Relaxed structures: Ba3ScFe2O9

One point defect at a time was put into Ba3ScFe2O9: O vacancy (next to 1 Fe); Ba vacancy (site 1 of 2); Sc-on-Ba antisite (site 2 of 2). The perfect cell has 30 atoms. Its lattice was held, and the atoms relaxed.

A neutral O vacancy (next to 1 Fe) in Ba3ScFe2O9 (P-3m1), 30-atom cell, spin-polarized, relaxed in r2SCAN:
29
Lattice="5.6334 0 0 -2.8167 4.8786 0 0 0 13.8057" pbc="T T T"
O 1.443 2.42 0.059
Fe 2.756 1.661 1.176
O 4.164 0.848 2.194
Ba 0.004 3.25 2.18
O 1.482 0.774 2.357
O 2.887 3.208 2.357
Sc 5.486 0.085 3.327
Ba 2.828 1.62 4.619
O 0.041 1.706 4.683
O 1.36 3.99 4.683
Fe 0.158 3.161 5.867
O -1.319 2.537 6.716
O -0.04 4.753 6.716
Ba 5.611 0.013 6.962
O 1.524 2.373 6.979
Fe 2.756 1.661 8.16
O 1.423 0.819 9.142
O 4.115 0.877 9.06
O 2.819 3.236 9.142
Ba -0.038 3.274 9.221
Sc 5.605 0.017 10.41
Ba 2.792 1.64 11.572
O -0.012 1.729 11.575
O -1.376 4.047 11.553
O 1.314 4.024 11.575
Fe -0.051 3.282 12.649
O -1.33 2.485 13.743
O -0.001 4.788 13.743
Ba 5.628 0.003 13.784

A neutral O vacancy (next to 1 Fe) in Ba3ScFe2O9 (P-3m1), 30-atom cell, spin-polarized, relaxed in PBEsol:
29
Lattice="5.5528 0 0 -2.7764 4.8088 0 0 0 13.6418" pbc="T T T"
O 1.412 2.391 0.059
Fe 2.738 1.625 1.108
O 4.075 0.853 2.169
Ba -0.008 3.21 2.155
O 1.446 0.786 2.322
O 2.819 3.163 2.322
Sc 5.391 0.093 3.3
Ba 2.745 1.621 4.568
O -0.028 1.715 4.638
O 1.277 3.976 4.638
Fe 0.113 3.141 5.832
O -1.384 2.472 6.724
O -0.056 4.771 6.724
Ba 5.525 0.016 6.874
O 1.468 2.358 6.881
Fe 2.778 1.602 7.977
O 1.501 0.826 9.005
O 4.134 0.819 8.959
O 2.811 3.096 9.005
Ba 0.006 3.202 9.104
Sc 5.551 0.001 10.252
Ba 2.784 1.599 11.41
O 0.016 1.668 11.433
O -1.323 3.97 11.411
O 1.34 3.961 11.433
Fe -0.024 3.219 12.493
O -1.37 2.427 13.611
Ba -2.773 4.807 13.617
O -0.011 4.782 13.611

A neutral O vacancy (next to 1 Fe) in Ba3ScFe2O9 (P-3m1), 30-atom cell, spin-polarized, relaxed in r2SCAN+rVV10:
29
Lattice="5.6134 0 0 -2.8067 4.8613 0 0 0 13.7574" pbc="T T T"
O 1.424 2.419 0.048
Fe 2.753 1.651 1.158
O 4.152 0.844 2.189
Ba 0.007 3.237 2.177
O 1.479 0.774 2.348
O 2.876 3.194 2.348
Sc 5.472 0.082 3.319
Ba 2.817 1.615 4.597
O 0.033 1.704 4.668
O 1.348 3.981 4.668
Fe 0.151 3.154 5.849
O -1.325 2.525 6.705
O -0.043 4.747 6.705
Ba 5.593 0.012 6.937
O 1.514 2.367 6.949
Fe 2.757 1.649 8.116
O 4.108 0.869 9.026
O 1.424 0.817 9.11
O 2.811 3.22 9.11
Ba -0.033 3.26 9.189
Sc 5.589 0.014 10.369
Ba 2.784 1.634 11.523
O -0.012 1.721 11.535
O -1.367 4.03 11.517
O 1.31 4.011 11.535
Fe -0.046 3.268 12.609
Ba 5.609 0.003 13.738
O -1.336 2.474 13.701
O -0.004 4.782 13.701

A neutral Ba vacancy (site 1 of 2) in Ba3ScFe2O9 (P-3m1), 30-atom cell, spin-polarized, relaxed in r2SCAN:
{"group": "P-3m1", "cell": {"a": 5.633, "c": 13.806}, "sites": [["Ba", "1b", 0, 0, 0.5], ["Ba", "2d", "1/3", "2/3", 0.1563], ["Ba", "2d", "1/3", "2/3", 0.6628], ["Fe", "2d", "1/3", "2/3", 0.4125], ["Fe", "2d", "1/3", "2/3", 0.9176], ["O", "3e", 0, 0.5, 0], ["O", "3f", 0, 0.5, 0.5], ["O", "6i", 0.1772, 0.3544, 0.3391], ["O", "6i", 0.1794, 0.3588, 0.8393], ["Sc", "2c", 0, 0, 0.235]]}

A neutral Ba vacancy (site 1 of 2) in Ba3ScFe2O9 (P-3m1), 30-atom cell, spin-polarized, relaxed in PBEsol:
{"group": "P-3m1", "cell": {"a": 5.553, "c": 13.642}, "sites": [["Ba", "1b", 0, 0, 0.5], ["Ba", "2d", "1/3", "2/3", 0.1552], ["Ba", "2d", "1/3", "2/3", 0.664], ["Fe", "2d", "1/3", "2/3", 0.413], ["Fe", "2d", "1/3", "2/3", 0.9192], ["O", "3e", 0, 0.5, 0], ["O", "3f", 0, 0.5, 0.5], ["O", "6i", 0.1768, 0.3536, 0.339], ["O", "6i", 0.1802, 0.3604, 0.8399], ["Sc", "2c", 0, 0, 0.2349]]}

A neutral Sc-on-Ba antisite (site 2 of 2) in Ba3ScFe2O9 (P-3m1), 30-atom cell, spin-polarized, relaxed in r2SCAN:
30
Lattice="5.6334 0 0 -2.8167 4.8786 0 0 0 13.8057" pbc="T T T"
O 1.221 2.392 0.048
O -1.366 2.619 0.048
O 0.125 4.746 0.048
Fe 2.81 1.626 1.29
Sc -0.006 3.252 1.636
O 1.783 0.229 2.26
O 4.534 1.435 2.26
O 2.114 3.215 2.26
Sc 5.627 0 3.426
Ba 2.81 1.626 4.664
O 0.073 1.683 4.737
O -1.405 3.968 4.737
O 1.313 4.106 4.737
Fe -0.006 3.252 5.663
Ba 5.627 0 6.925
O 2.786 0.045 6.951
O 1.453 2.438 6.951
O 4.192 2.396 6.951
Fe 2.81 1.626 8.03
Ba -0.006 3.252 9.129
O 4.138 0.841 9.166
O 1.466 0.869 9.166
O 2.827 3.169 9.166
Sc 5.627 0 10.288
Ba 2.81 1.626 11.531
O -0.06 1.72 11.606
O 1.348 3.972 11.606
O -1.307 4.065 11.606
Fe -0.006 3.252 12.595
Ba 5.627 0 13.784

A neutral Sc-on-Ba antisite (site 2 of 2) in Ba3ScFe2O9 (P-3m1), 30-atom cell, spin-polarized, relaxed in PBEsol:
30
Lattice="5.5528 0 0 -2.7764 4.8088 0 0 0 13.6418" pbc="T T T"
O 1.223 2.35 0.053
O -1.362 2.57 0.053
O 0.121 4.698 0.053
Fe 2.77 1.603 1.246
Sc -0.006 3.206 1.646
O 1.751 0.218 2.247
O 4.479 1.413 2.247
O 2.08 3.177 2.247
Sc 5.546 0 3.394
Ba 2.77 1.603 4.609
O 0.064 1.686 4.69
O -1.357 3.905 4.69
O 1.274 4.026 4.69
Fe -0.006 3.206 5.656
O 2.742 0.016 6.846
Ba 5.546 0 6.84
O 1.409 2.42 6.846
O 4.158 2.373 6.846
Fe 2.77 1.603 7.946
O 4.065 0.836 9.025
O 1.459 0.865 9.025
O 2.786 3.108 9.025
Ba -0.006 3.206 9.021
Sc 5.546 0 10.2
Ba 2.77 1.603 11.41
O -0.057 1.679 11.445
O 1.341 3.926 11.445
O -1.304 4.013 11.445
Fe -0.006 3.206 12.456
Ba 5.546 0 13.626

A neutral Sc-on-Ba antisite (site 2 of 2) in Ba3ScFe2O9 (P-3m1), 30-atom cell, spin-polarized, relaxed in r2SCAN+rVV10:
30
Lattice="5.6134 0 0 -2.8067 4.8613 0 0 0 13.7574" pbc="T T T"
O 1.223 2.382 0.049
O -1.365 2.606 0.049
O 0.123 4.735 0.049
Fe 2.8 1.62 1.272
Sc -0.006 3.241 1.652
O 1.778 0.226 2.253
O 4.519 1.432 2.253
O 2.104 3.203 2.253
Sc 5.607 0 3.419
Ba 2.8 1.62 4.64
O 0.073 1.679 4.716
O -1.399 3.953 4.716
O 1.307 4.091 4.716
Fe -0.006 3.241 5.654
O 2.776 0.037 6.92
Ba 5.607 0 6.898
O 1.441 2.433 6.92
O 4.183 2.391 6.92
Fe 2.8 1.62 8.003
O 4.123 0.838 9.131
O 1.461 0.866 9.131
Ba -0.006 3.241 9.099
O 2.817 3.157 9.131
Sc 5.607 0 10.259
Ba 2.8 1.62 11.491
O -0.059 1.711 11.565
O 1.345 3.96 11.565
O -1.305 4.051 11.565
Fe -0.006 3.241 12.556
Ba 5.607 0 13.741
